Monoclinic ZrTi2S3H3Br3 from first principles

ZrTi2S3H3Br3 was modelled from ZrSHBr (R3m) by replacing 66.7% of the Zr by Ti in an ordered pattern.

How was it computed?
Structure relaxed by HSE06+D3 in the program VASP. Relaxed separately: r2SCAN+D3(BJ) (our DFT code) and the machine-learned potential PET-OMat-S+D3(BJ).

Computing times, on virtual CPUs of a shared AMD EPYC server
Method | k-points | One run
HSE06+D3 (VASP) | 2×2×2 | not given
r2SCAN+D3(BJ) (our DFT code) | 5×5×4 | 64 s on 1 CPU
mTASK (VASP) | 5×5×4 | not given
PET-OMat-S+D3(BJ) | n/a | under 1 s on 1 CPU
PBEsol+DMFT (w2dynamics) | 6×6×6 | not given
One run is the wall time to compute the 12-atom cell from scratch, at fixed geometry with those k-points, plus any analysis of its bands, orbitals and charges, which differs between methods. Semilocal runs correct the energies, forces and stresses of HSE06+D3 (VASP) for a coarse k-mesh, and a single run's time leaves them out. DMFT's k-points and times are for primitive cells, which can have fewer atoms, and one run covers its bands and all the iterations of its loop.

The formation energy's elemental references include the Br2 molecule and the S8 molecule. HSE06+D3 (VASP): In tests on layered crystals, this functional mostly had a layer's own lattice within 1%, but put the layers 2 to 3% too far apart. The HSE06+D3 k-mesh is coarse, which can put its gap about 0.1 eV off.

Where are the atoms?
The crystal is monoclinic (Cm). Its primitive cell in fractional coordinates:
a, b, c = 5.861, 5.861, 6.902 Å; α, β, γ = 98.11°, 106.4°, 60°
H 0.0075 0.3208 0.985
H 0.3157 0.6667 0.9848
H 0.6617 0.0125 0.985
S 0.3957 0.0135 0.2287
S 0.7426 0.3198 0.2287
S 0.0897 0.6667 0.2286
Br 0.5718 0.3269 0.7148
Br 0.9113 0.6667 0.7141
Br 0.2321 0.0064 0.7148
Ti 0.9997 0 0.9993
Ti 0.3331 0.3333 0.9993
Zr 0.6657 0.6667 0.9972

What does the calculation predict?
Method | Band gap (eV) | Formation energy (eV/atom) | Volume per atom (Å³) | Bulk modulus (GPa)
HSE06+D3 | 2.04 | n/a | 16.42 | n/a
r2SCAN+D3(BJ) | 1.35 | −1.283 | 16.41 | n/a
PET-OMat-S+D3(BJ) | n/a | −1.204 | 15.88 | 54

In HSE06+D3 the gap is indirect; the conduction edge is mainly Ti d. Dynamical mean-field theory (PBEsol+DMFT in w2dynamics; U = 4.6 eV and J = 0.57 eV on Ti d; a static U of 3 eV on Br p and 3 eV on S p) describes the paramagnet at 600 K. Such results depend on U and J, and a gap is typically 0.6 eV off. The paramagnet is an insulator, whose states are 16% Ti d just below the gap and 79% just above. It has a gap of about 1.2 eV and no large unscreened d moment.

What is known of its stability?
At 0 K, HSE06+D3 finds no imaginary vibration at the zone centre. Its HSE06+D3 energy of mixing from ZrSHBr and TiSHBr in the R3m structure is +14 meV/atom.